Relaxed structures: La4SbP2Se

One point defect at a time was put into La4SbP2Se: P-on-Sb antisite; O interstitial. The perfect cell has 32 atoms. Its lattice was held, and the atoms relaxed.

A neutral P-on-Sb antisite in La4SbP2Se (P2/m), 32-atom cell, relaxed in r2SCAN:
{"group": "C2/m", "cell": {"a": 15.125, "b": 17.484, "c": 8.806, "beta": 124.94}, "sites": [["La", "4i", 0.2428, 0, 0.7313], ["La", "4i", 0.2474, 0, 0.2568], ["La", "8j", 0.0042, 0.1202, 0.2587], ["La", "8j", 0.005, 0.3748, 0.271], ["La", "8j", 0.2417, 0.249, 0.7307], ["P", "2a", 0, 0, 0], ["P", "2c", 0, 0, 0.5], ["P", "2d", 0, 0.5, 0.5], ["P", "4h", 0, 0.2471, 0.5], ["P", "8j", 0.2491, 0.1246, 0.4972], ["Sb", "2b", 0, 0.5, 0], ["Sb", "4g", 0, 0.2501, 0], ["Se", "8j", 0.2496, 0.1247, 0.0005]]}

A neutral P-on-Sb antisite in La4SbP2Se (P2/m), 32-atom cell, relaxed in PBEsol:
{"group": "C2/m", "cell": {"a": 14.895, "b": 17.221, "c": 8.676, "beta": 124.91}, "sites": [["La", "4i", 0.2426, 0, 0.7321], ["La", "4i", 0.2478, 0, 0.2563], ["La", "8j", 0.0038, 0.1201, 0.2587], ["La", "8j", 0.0046, 0.3747, 0.2711], ["La", "8j", 0.2415, 0.249, 0.7316], ["P", "2a", 0, 0, 0], ["P", "2c", 0, 0, 0.5], ["P", "2d", 0, 0.5, 0.5], ["P", "4h", 0, 0.2466, 0.5], ["P", "8j", 0.2492, 0.1247, 0.4975], ["Sb", "2b", 0, 0.5, 0], ["Sb", "4g", 0, 0.2502, 0], ["Se", "8j", 0.2499, 0.1248, 0.0006]]}

A neutral O interstitial in La4SbP2Se (P2/m), 32-atom cell, relaxed in r2SCAN:
33
Lattice="5.044 0 7.2188 -7.5624 8.7419 -0.0002 -7.5624 -8.7419 -0.0002" pbc="T T T"
Sb -7.598 4.401 0.006
Sb -7.608 -4.34 0.213
La -6.271 -6.54 1.915
La -6.271 -2.141 1.915
La -10.07 -0.009 1.866
La -2.508 0.07 1.866
La -6.252 2.177 1.875
La -6.252 6.626 1.875
La -2.592 4.401 1.953
La -2.535 -4.34 2.061
P -5.283 -4.34 3.526
P -1.103 -1.894 3.465
P -8.666 1.955 3.465
P -8.854 -2.161 3.604
P -4.981 0.003 3.576
P -12.543 0.058 3.576
P -1.292 2.222 3.604
P -5.098 4.401 3.594
O -2.449 -4.34 4.37
La -3.642 -6.328 5.158
La -0.232 -4.34 5.169
La -3.642 -2.353 5.158
La -7.492 -0.018 5.25
La 0.07 0.079 5.25
La -7.581 -4.34 5.275
La -3.835 2.208 5.271
La -3.835 6.595 5.271
Sb -2.506 -0.012 7.122
Sb -10.069 0.073 7.121
Se -6.255 -2.192 7.159
Se 1.248 -2.166 7.192
Se -6.314 2.227 7.191
Se 1.307 2.253 7.16

A neutral O interstitial in La4SbP2Se (P2/m), 32-atom cell, relaxed in PBEsol:
33
Lattice="4.9662 0 7.1143 -7.4473 8.6104 0.001 -7.4473 -8.6104 0.001" pbc="T T T"
Sb -7.481 4.335 0.007
Sb -7.497 -4.275 0.216
La -9.926 -0.005 1.833
La -2.478 0.065 1.832
La -6.148 2.145 1.849
La -6.148 6.526 1.849
La -6.17 -6.445 1.888
La -6.17 -2.105 1.888
La -2.565 4.335 1.922
La -2.506 -4.275 2.018
P -1.092 -1.874 3.414
P -8.539 1.934 3.415
P -5.201 -4.275 3.472
P -4.904 0.005 3.529
P -12.351 0.055 3.53
P -1.27 2.186 3.55
P -5.025 4.335 3.548
P -8.717 -2.125 3.551
O -2.418 -4.275 4.323
La -3.604 -6.246 5.089
La -0.21 -4.275 5.108
La -3.604 -2.304 5.089
La -7.459 -4.275 5.205
La -7.371 -0.014 5.179
La 0.076 0.074 5.178
La -3.779 2.178 5.192
La -3.779 6.492 5.192
Sb -2.469 -0.009 7.019
Sb -9.917 0.069 7.02
Se -6.156 -2.158 7.053
Se 1.229 -2.141 7.086
Se -6.219 2.201 7.087
Se 1.291 2.218 7.052
